Relaxed structures: RuCoCu2Al6

One point defect at a time was put into RuCoCu2Al6: Al vacancy (site 4 of 6); Cu vacancy (next to 8 Al and 3 Ru); Al-on-Ru antisite. The perfect cell has 40 atoms. Its lattice was held, and the atoms relaxed.

RuCoCu2Al6 (P3m1), relaxed in r2SCAN+SOC:
{"group": "P3m1", "cell": {"a": 4.097, "c": 9.979}, "sites": [["Al", "1a", 0, 0, 0.3234], ["Al", "1a", 0, 0, 0.8115], ["Al", "1b", "1/3", "2/3", 0.176], ["Al", "1b", "1/3", "2/3", 0.6702], ["Al", "1c", "2/3", "1/3", 0.0156], ["Al", "1c", "2/3", "1/3", 0.5226], ["Co", "1a", 0, 0, 0.5677], ["Cu", "1b", "1/3", "2/3", 0.4273], ["Cu", "1b", "1/3", "2/3", 0.9174], ["Ru", "1a", 0, 0, 0.0683]]}

A neutral Al vacancy (site 4 of 6) in RuCoCu2Al6 (P3m1), 40-atom cell, relaxed in r2SCAN:
{"group": "P3m1", "cell": {"a": 8.193, "c": 9.978}, "sites": [["Al", "1a", 0, 0, 0.3307], ["Al", "1b", "1/3", "2/3", 0.1888], ["Al", "1b", "1/3", "2/3", 0.6749], ["Al", "1c", "2/3", "1/3", 0.4795], ["Al", "1c", "2/3", "1/3", 0.9724], ["Al", "3d", 0.002, 0.501, 0.8239], ["Al", "3d", 0.1673, 0.3346, 0.9888], ["Al", "3d", 0.1675, 0.3349, 0.4771], ["Al", "3d", 0.334, 0.167, 0.188], ["Al", "3d", 0.3404, 0.1702, 0.6776], ["Al", "3d", 0.5008, 0.0016, 0.3301], ["Co", "1b", "1/3", "2/3", 0.4297], ["Co", "3d", 0.3305, 0.1652, 0.435], ["Cu", "1a", 0, 0, 0.0795], ["Cu", "1a", 0, 0, 0.5739], ["Cu", "3d", 0.0015, 0.5008, 0.5724], ["Cu", "3d", 0.502, 0.004, 0.0821], ["Ru", "1b", "1/3", "2/3", 0.9325], ["Ru", "3d", 0.3264, 0.1632, 0.9301]]}

A neutral Al vacancy (site 4 of 6) in RuCoCu2Al6 (P3m1), 40-atom cell, relaxed in PBEsol:
{"group": "P3m1", "cell": {"a": 8.178, "c": 9.968}, "sites": [["Al", "1a", 0, 0, 0.3291], ["Al", "1b", "1/3", "2/3", 0.1886], ["Al", "1b", "1/3", "2/3", 0.6755], ["Al", "1c", "2/3", "1/3", 0.4818], ["Al", "1c", "2/3", "1/3", 0.9756], ["Al", "3d", 0.0008, 0.5004, 0.8235], ["Al", "3d", 0.167, 0.3339, 0.9881], ["Al", "3d", 0.1674, 0.3349, 0.4778], ["Al", "3d", 0.3341, 0.1671, 0.1878], ["Al", "3d", 0.3354, 0.1677, 0.6784], ["Al", "3d", 0.5009, 0.0018, 0.3297], ["Co", "1b", "1/3", "2/3", 0.4303], ["Co", "3d", 0.3306, 0.1653, 0.4347], ["Cu", "1a", 0, 0, 0.0779], ["Cu", "1a", 0, 0, 0.5722], ["Cu", "3d", 0.0013, 0.5006, 0.5722], ["Cu", "3d", 0.5015, 0.0031, 0.0816], ["Ru", "1b", "1/3", "2/3", 0.9324], ["Ru", "3d", 0.3281, 0.164, 0.9308]]}

A neutral Al vacancy (site 4 of 6) in RuCoCu2Al6 (P3m1), 40-atom cell, relaxed in r2SCAN+SOC:
{"group": "P3m1", "cell": {"a": 8.194, "c": 9.979}, "sites": [["Al", "1a", 0, 0, 0.3306], ["Al", "1b", "1/3", "2/3", 0.1887], ["Al", "1b", "1/3", "2/3", 0.6749], ["Al", "1c", "2/3", "1/3", 0.4795], ["Al", "1c", "2/3", "1/3", 0.9718], ["Al", "3d", 0.0021, 0.501, 0.824], ["Al", "3d", 0.1674, 0.3347, 0.9891], ["Al", "3d", 0.1675, 0.335, 0.4771], ["Al", "3d", 0.334, 0.167, 0.1879], ["Al", "3d", 0.3407, 0.1703, 0.6776], ["Al", "3d", 0.5008, 0.0017, 0.33], ["Co", "1b", "1/3", "2/3", 0.4296], ["Co", "3d", 0.3304, 0.1652, 0.4351], ["Cu", "1a", 0, 0, 0.0797], ["Cu", "1a", 0, 0, 0.5739], ["Cu", "3d", 0.0016, 0.5008, 0.5724], ["Cu", "3d", 0.5021, 0.0042, 0.082], ["Ru", "1b", "1/3", "2/3", 0.9325], ["Ru", "3d", 0.3261, 0.1631, 0.93]]}

A neutral Cu vacancy (next to 8 Al and 3 Ru) in RuCoCu2Al6 (P3m1), 40-atom cell, relaxed in r2SCAN:
{"group": "P3m1", "cell": {"a": 8.193, "c": 9.978}, "sites": [["Al", "1a", 0, 0, 0.3343], ["Al", "1a", 0, 0, 0.8317], ["Al", "1b", "1/3", "2/3", 0.1881], ["Al", "1b", "1/3", "2/3", 0.6765], ["Al", "1c", "2/3", "1/3", 0.4732], ["Al", "1c", "2/3", "1/3", 0.9883], ["Al", "3d", 0.002, 0.501, 0.8235], ["Al", "3d", 0.0026, 0.5013, 0.3299], ["Al", "3d", 0.1642, 0.3285, 0.9858], ["Al", "3d", 0.1669, 0.3338, 0.4784], ["Al", "3d", 0.3314, 0.1657, 0.6759], ["Al", "3d", 0.3436, 0.1718, 0.1868], ["Co", "1b", "1/3", "2/3", 0.4324], ["Co", "3d", 0.3304, 0.1652, 0.4289], ["Cu", "1a", 0, 0, 0.5763], ["Cu", "3d", 0.0021, 0.501, 0.0822], ["Cu", "3d", 0.5006, 0.0011, 0.572], ["Ru", "1b", "1/3", "2/3", 0.9315], ["Ru", "3d", 0.3366, 0.1683, 0.9318]]}

A neutral Cu vacancy (next to 8 Al and 3 Ru) in RuCoCu2Al6 (P3m1), 40-atom cell, relaxed in PBEsol:
{"group": "P3m1", "cell": {"a": 8.178, "c": 9.968}, "sites": [["Al", "1a", 0, 0, 0.331], ["Al", "1a", 0, 0, 0.8324], ["Al", "1b", "1/3", "2/3", 0.1882], ["Al", "1b", "1/3", "2/3", 0.6764], ["Al", "1c", "2/3", "1/3", 0.4749], ["Al", "1c", "2/3", "1/3", 0.9947], ["Al", "3d", 0.0011, 0.5006, 0.3289], ["Al", "3d", 0.0024, 0.5012, 0.823], ["Al", "3d", 0.1632, 0.3263, 0.9879], ["Al", "3d", 0.1668, 0.3336, 0.4786], ["Al", "3d", 0.331, 0.1655, 0.6758], ["Al", "3d", 0.3378, 0.1689, 0.1862], ["Co", "1b", "1/3", "2/3", 0.4322], ["Co", "3d", 0.3311, 0.1655, 0.4296], ["Cu", "1a", 0, 0, 0.5749], ["Cu", "3d", 0.0025, 0.5013, 0.0815], ["Cu", "3d", 0.5004, 0.0007, 0.5714], ["Ru", "1b", "1/3", "2/3", 0.932], ["Ru", "3d", 0.3387, 0.1693, 0.9309]]}

A neutral Cu vacancy (next to 8 Al and 3 Ru) in RuCoCu2Al6 (P3m1), 40-atom cell, relaxed in r2SCAN+SOC:
{"group": "P3m1", "cell": {"a": 8.194, "c": 9.979}, "sites": [["Al", "1a", 0, 0, 0.3343], ["Al", "1a", 0, 0, 0.8317], ["Al", "1b", "1/3", "2/3", 0.1879], ["Al", "1b", "1/3", "2/3", 0.6766], ["Al", "1c", "2/3", "1/3", 0.4731], ["Al", "1c", "2/3", "1/3", 0.9872], ["Al", "3d", 0.0019, 0.501, 0.8237], ["Al", "3d", 0.0028, 0.5014, 0.3298], ["Al", "3d", 0.1644, 0.3288, 0.9856], ["Al", "3d", 0.167, 0.3339, 0.4786], ["Al", "3d", 0.3315, 0.1658, 0.6761], ["Al", "3d", 0.3444, 0.1722, 0.1867], ["Co", "1b", "1/3", "2/3", 0.4325], ["Co", "3d", 0.3302, 0.1651, 0.4289], ["Cu", "1a", 0, 0, 0.5764], ["Cu", "3d", 0.0019, 0.501, 0.0822], ["Cu", "3d", 0.5006, 0.0012, 0.5721], ["Ru", "1b", "1/3", "2/3", 0.9314], ["Ru", "3d", 0.3362, 0.1681, 0.9319]]}

A neutral Al-on-Ru antisite in RuCoCu2Al6 (P3m1), 40-atom cell, relaxed in r2SCAN:
{"group": "P3m1", "cell": {"a": 8.193, "c": 9.978}, "sites": [["Al", "1a", 0, 0, 0.3308], ["Al", "1a", 0, 0, 0.8262], ["Al", "1b", "1/3", "2/3", 0.1962], ["Al", "1b", "1/3", "2/3", 0.6679], ["Al", "1b", "1/3", "2/3", 0.9316], ["Al", "1c", "2/3", "1/3", 0.4794], ["Al", "1c", "2/3", "1/3", 0.9907], ["Al", "3d", 0.0005, 0.5003, 0.3303], ["Al", "3d", 0.16, 0.32, 0.9956], ["Al", "3d", 0.1669, 0.3338, 0.4731], ["Al", "3d", 0.327, 0.1635, 0.6746], ["Al", "3d", 0.3329, 0.1664, 0.1884], ["Al", "3d", 0.5101, 0.0202, 0.8207], ["Co", "1b", "1/3", "2/3", 0.431], ["Co", "3d", 0.3345, 0.1673, 0.4311], ["Cu", "1a", 0, 0, 0.087], ["Cu", "1a", 0, 0, 0.572], ["Cu", "3d", 0.0028, 0.5014, 0.5734], ["Cu", "3d", 0.0106, 0.5053, 0.0769], ["Ru", "3d", 0.3347, 0.1674, 0.9317]]}

A neutral Al-on-Ru antisite in RuCoCu2Al6 (P3m1), 40-atom cell, relaxed in PBEsol:
{"group": "P3m1", "cell": {"a": 8.178, "c": 9.968}, "sites": [["Al", "1a", 0, 0, 0.3302], ["Al", "1a", 0, 0, 0.826], ["Al", "1b", "1/3", "2/3", 0.1957], ["Al", "1b", "1/3", "2/3", 0.6678], ["Al", "1b", "1/3", "2/3", 0.9302], ["Al", "1c", "2/3", "1/3", 0.481], ["Al", "1c", "2/3", "1/3", 0.9935], ["Al", "3d", 0.0001, 0.5, 0.3297], ["Al", "3d", 0.1604, 0.3208, 0.9976], ["Al", "3d", 0.1669, 0.3338, 0.4734], ["Al", "3d", 0.3265, 0.1633, 0.6746], ["Al", "3d", "1/3", "1/6", 0.1884], ["Al", "3d", 0.5108, 0.0216, 0.82], ["Co", "1b", "1/3", "2/3", 0.4308], ["Co", "3d", 0.3344, 0.1672, 0.4312], ["Cu", "1a", 0, 0, 0.0865], ["Cu", "1a", 0, 0, 0.5715], ["Cu", "3d", 0.0026, 0.5013, 0.5728], ["Cu", "3d", 0.01, 0.505, 0.0763], ["Ru", "3d", 0.3345, 0.1673, 0.9318]]}

A neutral Al-on-Ru antisite in RuCoCu2Al6 (P3m1), 40-atom cell, relaxed in r2SCAN+SOC:
{"group": "P3m1", "cell": {"a": 8.194, "c": 9.979}, "sites": [["Al", "1a", 0, 0, 0.3309], ["Al", "1a", 0, 0, 0.8263], ["Al", "1b", "1/3", "2/3", 0.1961], ["Al", "1b", "1/3", "2/3", 0.6679], ["Al", "1b", "1/3", "2/3", 0.9316], ["Al", "1c", "2/3", "1/3", 0.4793], ["Al", "1c", "2/3", "1/3", 0.9912], ["Al", "3d", 0.0006, 0.5003, 0.3303], ["Al", "3d", 0.16, 0.32, 0.9954], ["Al", "3d", 0.1669, 0.3339, 0.4731], ["Al", "3d", 0.327, 0.1635, 0.6746], ["Al", "3d", 0.3329, 0.1664, 0.1884], ["Al", "3d", 0.5102, 0.0203, 0.8206], ["Co", "1b", "1/3", "2/3", 0.4309], ["Co", "3d", 0.3345, 0.1673, 0.4311], ["Cu", "1a", 0, 0, 0.087], ["Cu", "1a", 0, 0, 0.572], ["Cu", "3d", 0.0027, 0.5014, 0.5734], ["Cu", "3d", 0.0107, 0.5053, 0.0768], ["Ru", "3d", 0.3349, 0.1674, 0.9317]]}
